Relaxed structures: Cu6PtGa

One point defect at a time was put into Cu6PtGa: Cu vacancy (next to 8 Cu and 4 Ga); Pt vacancy. The perfect cell has 32 atoms. Its lattice was held, and the atoms relaxed.

Cu6PtGa (P4/mmm), relaxed in PBE (VASP):
{"group": "P4/mmm", "cell": {"a": 3.751, "c": 7.308}, "sites": [["Cu", "1a", 0, 0, 0], ["Cu", "1b", 0, 0, 0.5], ["Cu", "4i", 0, 0.5, 0.2467], ["Ga", "1c", 0.5, 0.5, 0], ["Pt", "1d", 0.5, 0.5, 0.5]]}

A neutral Cu vacancy (next to 8 Cu and 4 Ga) in Cu6PtGa (P4/mmm), 32-atom cell, relaxed in PBE (VASP):
{"group": "I4/mmm", "cell": {"a": 7.503, "c": 14.615}, "sites": [["Cu", "2b", 0, 0, 0.5], ["Cu", "4c", 0, 0.5, 0], ["Cu", "4d", 0, 0.5, 0.25], ["Cu", "4e", 0, 0, 0.2494], ["Cu", "16n", 0, 0.2482, 0.1225], ["Cu", "16n", 0, 0.2498, 0.3769], ["Ga", "8h", 0.2461, 0.2461, 0], ["Pt", "8f", 0.25, 0.25, 0.25]]}

A neutral Pt vacancy in Cu6PtGa (P4/mmm), 32-atom cell, relaxed in PBE (VASP):
{"group": "I4/mmm", "cell": {"a": 7.503, "c": 14.615}, "sites": [["Cu", "8f", 0.25, 0.25, 0.25], ["Cu", "8h", 0.2467, 0.2467, 0.5], ["Cu", "16n", 0, 0.2449, 0.3765], ["Cu", "16n", 0, 0.2503, 0.1264], ["Ga", "4d", 0, 0.5, 0.25], ["Ga", "4e", 0, 0, 0.2515], ["Pt", "2a", 0, 0, 0], ["Pt", "4c", 0, 0.5, 0]]}
